Relaxed structures: WReS4

In a sheet of WReS4, a fraction x of the S atoms was replaced by Se. Every composition used one cell of 6 atoms with 4 of these sites, and the atoms and the in-plane lattice relaxed.

A sheet of WReS4, relaxed in optB88-vdW (CP2K):
6
Lattice="5.5414 0 0 0 3.1624 0 0 0 16.2748" pbc="T T F"
S 0.918 1.581 6.502
S 3.704 0 6.629
W 0.108 0 8.137
Re 2.655 1.581 8.137
S 3.704 0 9.646
S 0.918 1.581 9.773

A sheet of WReSeS3, relaxed in optB88-vdW (CP2K):
6
Lattice="5.6262 0 0 0 3.179 0 0 0 16.3514" pbc="T T F"
S 0.931 1.589 6.501
S 3.76 0 6.685
W 0.13 0 8.138
Re 2.667 1.589 8.14
Se 3.769 0 9.823
S 0.932 1.589 9.768

A sheet of WReSe2S2, relaxed in r2SCAN (VASP):
6
Lattice="5.6515 0 0 0 3.2151 0 0 0 16.3993" pbc="T T F"
Se 3.78 0 6.562
S 0.934 1.608 6.619
W 0.129 0 8.205
Re 2.688 1.608 8.202
S 3.778 0 9.623
Se 0.936 1.608 9.986

A sheet of WReSe2S2, relaxed in PBEsol (GPAW):
6
Lattice="5.5449 0 0 0 3.1446 0 0 0 16.3993" pbc="T T F"
Se 3.712 0 6.541
S 0.917 1.572 6.58
W 0.131 0 8.204
Re 2.626 1.572 8.206
S 3.707 0 9.644
Se 0.92 1.572 10.022

A sheet of WReSe2S2, relaxed in optB88-vdW (CP2K):
6
Lattice="5.6499 0 0 0 3.2121 0 0 0 16.3993" pbc="T T F"
Se 3.781 0 6.529
S 0.935 1.606 6.594
W 0.132 0 8.205
Re 2.68 1.606 8.204
S 3.777 0 9.638
Se 0.936 1.606 10.027

A sheet of WReSe3S, unstable to distortion according to a learned potential, relaxed in r2SCAN (VASP):
6
Lattice="5.6911 0 0 0 3.2452 0 0 0 16.4471" pbc="T T F"
Se 0.945 1.623 6.429
S 3.801 0 6.778
W 0.125 0 8.187
Re 2.713 1.623 8.193
Se 3.805 0 9.814
Se 0.941 1.623 9.941

A sheet of WReSe3S, unstable to distortion according to a learned potential, relaxed in PBEsol (GPAW):
6
Lattice="5.5761 0 0 0 3.171 0 0 0 16.4471" pbc="T T F"
Se 0.927 1.586 6.387
S 3.726 0 6.759
W 0.131 0 8.186
Re 2.644 1.586 8.188
Se 3.732 0 9.837
Se 0.922 1.586 9.985

A sheet of WReSe3S, unstable to distortion according to a learned potential, relaxed in optB88-vdW (CP2K):
6
Lattice="5.6865 0 0 0 3.2418 0 0 0 16.4471" pbc="T T F"
Se 0.944 1.621 6.383
S 3.799 0 6.761
W 0.131 0 8.184
Re 2.702 1.621 8.188
Se 3.804 0 9.844
Se 0.94 1.621 9.981

A sheet of WReSe4, unstable to distortion according to a learned potential, relaxed in optB88-vdW (CP2K):
6
Lattice="5.8034 0 0 0 3.2628 0 0 0 16.495" pbc="T T F"
Se 0.958 1.631 6.443
Se 3.888 0 6.665
W 0.174 0 8.247
Re 2.708 1.631 8.247
Se 3.888 0 9.83
Se 0.958 1.631 10.052
